Relaxed structures: Lu6AsS4

In Lu6AsS4, a fraction x of the As atoms was replaced by P. Every composition used one cell of 22 atoms with 2 of these sites, and the atoms and the lattice relaxed.

Lu6AsS4 (Cmcm), relaxed in r2SCAN:
{"group": "Cmcm", "cell": {"a": 3.772, "b": 12.395, "c": 19.333}, "sites": [["As", "4c", 0, 0.1759, 0.25], ["Lu", "4a", 0, 0, 0], ["Lu", "4c", 0, 0.1585, 0.75], ["Lu", "8f", 0, 0.2719, 0.0939], ["Lu", "8f", 0, 0.4442, 0.6654], ["S", "8f", 0, 0.0836, 0.6242], ["S", "8f", 0, 0.3582, 0.5372]]}

Lu6AsS4 (Cmcm), relaxed in r2SCAN+rVV10:
{"group": "Cmcm", "cell": {"a": 3.758, "b": 12.345, "c": 19.249}, "sites": [["As", "4c", 0, 0.1757, 0.25], ["Lu", "4a", 0, 0, 0], ["Lu", "4c", 0, 0.1586, 0.75], ["Lu", "8f", 0, 0.272, 0.094], ["Lu", "8f", 0, 0.4444, 0.6654], ["S", "8f", 0, 0.0836, 0.6242], ["S", "8f", 0, 0.358, 0.5373]]}

Lu6AsS4 (Cmcm), relaxed in HSE06:
{"group": "Cmcm", "cell": {"a": 3.782, "b": 12.453, "c": 19.435}, "sites": [["As", "4c", 0, 0.176, 0.25], ["Lu", "4a", 0, 0, 0], ["Lu", "4c", 0, 0.1578, 0.75], ["Lu", "8f", 0, 0.2721, 0.0934], ["Lu", "8f", 0, 0.4441, 0.6653], ["S", "8f", 0, 0.0837, 0.6239], ["S", "8f", 0, 0.3582, 0.537]]}

Lu6AsS4 (Cmcm), relaxed in HISS:
{"group": "Cmcm", "cell": {"a": 3.775, "b": 12.441, "c": 19.409}, "sites": [["As", "4c", 0, 0.1764, 0.25], ["Lu", "4a", 0, 0, 0], ["Lu", "4c", 0, 0.1577, 0.75], ["Lu", "8f", 0, 0.2714, 0.0936], ["Lu", "8f", 0, 0.4439, 0.6656], ["S", "8f", 0, 0.084, 0.6237], ["S", "8f", 0, 0.3585, 0.5369]]}

Lu12AsPS8 (Amm2), unstable to distortion according to a learned potential, relaxed in PBEsol:
{"group": "Amm2", "cell": {"a": 19.065, "b": 3.719, "c": 12.233}, "sites": [["As", "2a", 0, 0, 0.1761], ["Lu", "2a", 0, 0, 0.843], ["Lu", "2b", 0.5, 0, 0.1654], ["Lu", "4c", 0.0856, 0, 0.5562], ["Lu", "4c", 0.1582, 0, 0.2743], ["Lu", "4c", 0.2513, 0, 0.9997], ["Lu", "4c", 0.3448, 0, 0.7257], ["Lu", "4c", 0.417, 0, 0.4411], ["P", "2b", 0.5, 0, 0.8241], ["S", "4c", 0.1261, 0, 0.9176], ["S", "4c", 0.2135, 0, 0.6424], ["S", "4c", 0.2891, 0, 0.3571], ["S", "4c", 0.3765, 0, 0.0815]]}

Lu12AsPS8 (Amm2), unstable to distortion according to a learned potential, relaxed in r2SCAN+rVV10:
{"group": "Amm2", "cell": {"a": 19.204, "b": 3.742, "c": 12.324}, "sites": [["As", "2a", 0, 0, 0.1764], ["Lu", "2a", 0, 0, 0.8426], ["Lu", "2b", 0.5, 0, 0.1649], ["Lu", "4c", 0.0849, 0, 0.5563], ["Lu", "4c", 0.1564, 0, 0.2721], ["Lu", "4c", 0.2512, 0, 0.9998], ["Lu", "4c", 0.3464, 0, 0.728], ["Lu", "4c", 0.4176, 0, 0.4413], ["P", "2b", 0.5, 0, 0.8236], ["S", "4c", 0.1264, 0, 0.9169], ["S", "4c", 0.2139, 0, 0.6421], ["S", "4c", 0.2885, 0, 0.3575], ["S", "4c", 0.3759, 0, 0.0823]]}

Lu12AsPS8 (Amm2), unstable to distortion according to a learned potential, relaxed in HSE06:
{"group": "Amm2", "cell": {"a": 19.399, "b": 3.766, "c": 12.425}, "sites": [["As", "2a", 0, 0, 0.1769], ["Lu", "2a", 0, 0, 0.8437], ["Lu", "2b", 0.5, 0, 0.1639], ["Lu", "4c", 0.0849, 0, 0.5567], ["Lu", "4c", 0.1571, 0, 0.2724], ["Lu", "4c", 0.2512, 0, 0.9997], ["Lu", "4c", 0.3458, 0, 0.7277], ["Lu", "4c", 0.4175, 0, 0.4408], ["P", "2b", 0.5, 0, 0.823], ["S", "4c", 0.1267, 0, 0.917], ["S", "4c", 0.2141, 0, 0.642], ["S", "4c", 0.2883, 0, 0.3577], ["S", "4c", 0.3755, 0, 0.0823]]}

Lu12AsPS8 (Amm2), unstable to distortion according to a learned potential, relaxed in HISS:
{"group": "Amm2", "cell": {"a": 19.373, "b": 3.758, "c": 12.412}, "sites": [["As", "2a", 0, 0, 0.1773], ["Lu", "2a", 0, 0, 0.8437], ["Lu", "2b", 0.5, 0, 0.1636], ["Lu", "4c", 0.0846, 0, 0.5569], ["Lu", "4c", 0.157, 0, 0.2717], ["Lu", "4c", 0.2511, 0, 0.9998], ["Lu", "4c", 0.3459, 0, 0.7284], ["Lu", "4c", 0.4178, 0, 0.4407], ["P", "2b", 0.5, 0, 0.8226], ["S", "4c", 0.1269, 0, 0.9167], ["S", "4c", 0.2142, 0, 0.6417], ["S", "4c", 0.2881, 0, 0.358], ["S", "4c", 0.3753, 0, 0.0826]]}

Lu6PS4 (Cmcm), unstable to distortion according to a learned potential, relaxed in PBEsol:
{"group": "Cmcm", "cell": {"a": 3.703, "b": 12.215, "c": 19.006}, "sites": [["Lu", "4a", 0, 0, 0], ["Lu", "4c", 0, 0.1641, 0.75], ["Lu", "8f", 0, 0.2743, 0.0945], ["Lu", "8f", 0, 0.4405, 0.6667], ["P", "4c", 0, 0.1768, 0.25], ["S", "8f", 0, 0.081, 0.6258], ["S", "8f", 0, 0.357, 0.5378]]}

Lu6PS4 (Cmcm), unstable to distortion according to a learned potential, relaxed in r2SCAN+rVV10:
{"group": "Cmcm", "cell": {"a": 3.726, "b": 12.303, "c": 19.158}, "sites": [["Lu", "4a", 0, 0, 0], ["Lu", "4c", 0, 0.1635, 0.75], ["Lu", "8f", 0, 0.2722, 0.0959], ["Lu", "8f", 0, 0.4406, 0.6673], ["P", "4c", 0, 0.1773, 0.25], ["S", "8f", 0, 0.0818, 0.6253], ["S", "8f", 0, 0.3574, 0.5373]]}

Lu6PS4 (Cmcm), unstable to distortion according to a learned potential, relaxed in HSE06:
{"group": "Cmcm", "cell": {"a": 3.749, "b": 12.401, "c": 19.354}, "sites": [["Lu", "4a", 0, 0, 0], ["Lu", "4c", 0, 0.1625, 0.75], ["Lu", "8f", 0, 0.2725, 0.0952], ["Lu", "8f", 0, 0.4402, 0.6673], ["P", "4c", 0, 0.1779, 0.25], ["S", "8f", 0, 0.0817, 0.625], ["S", "8f", 0, 0.3575, 0.5371]]}

Lu6PS4 (Cmcm), unstable to distortion according to a learned potential, relaxed in HISS:
{"group": "Cmcm", "cell": {"a": 3.742, "b": 12.387, "c": 19.33}, "sites": [["Lu", "4a", 0, 0, 0], ["Lu", "4c", 0, 0.1623, 0.75], ["Lu", "8f", 0, 0.2719, 0.0953], ["Lu", "8f", 0, 0.4401, 0.6675], ["P", "4c", 0, 0.1782, 0.25], ["S", "8f", 0, 0.0821, 0.6247], ["S", "8f", 0, 0.3579, 0.537]]}
